Computed properties of Nb2WMo (Pmm2)

The starting structure is that of Mo (Im-3m), with 1/2 of the Mo replaced by Nb and 1/4 of the Mo replaced by W in one ordered arrangement.

The geometry is from PBE (VASP, 450 eV cutoff) under symmetry constraints. Values from the machine-learned potential MACE-MPA-0 follow a separate relaxation.

Computing times, on virtual CPUs of a shared server
Method | k-points | One run
PBE (VASP) | 11×8×4 | 4.9 min on 4 CPUs
MACE-MPA-0 | n/a | under 1 s on 1 CPU
One run is the wall time to compute the 8-atom cell from scratch, at fixed geometry with those k-points, plus any analysis of its bands, orbitals and charges, which differs between methods.

The density of states is a broadened average over interpolated bands, and can be 20% or more from the value at the Fermi level itself.

Orthorhombic, Pmm2 (No. 25), with a = 3.228 Å, b = 4.566 Å, c = 9.168 Å
Nb 1c (1/2, 0, 0.752), 1b (0, 1/2, 0.756), 1d (1/2, 1/2, 0.494), 1c (1/2, 0, 0.249)
Mo 1d (1/2, 1/2, 0.005), 1b (0, 1/2, 0.244)
W 1a (0, 0, 0.001), 1a (0, 0, 0.499)

Property | PBE | MACE-MPA-0
Formation energy (eV/atom) | −0.071 | −0.064
Volume per atom (Å³) | 16.89 | 16.91
Bulk modulus (GPa) | n/a | 259
Density of states at E_F (states/eV per atom) | 0.62 | n/a

It has no band gap in PBE, and the states at the Fermi level are mainly Nb d, W d and Mo d.

At 0 K, MACE-MPA-0 finds no imaginary vibration in a supercell of 64 atoms.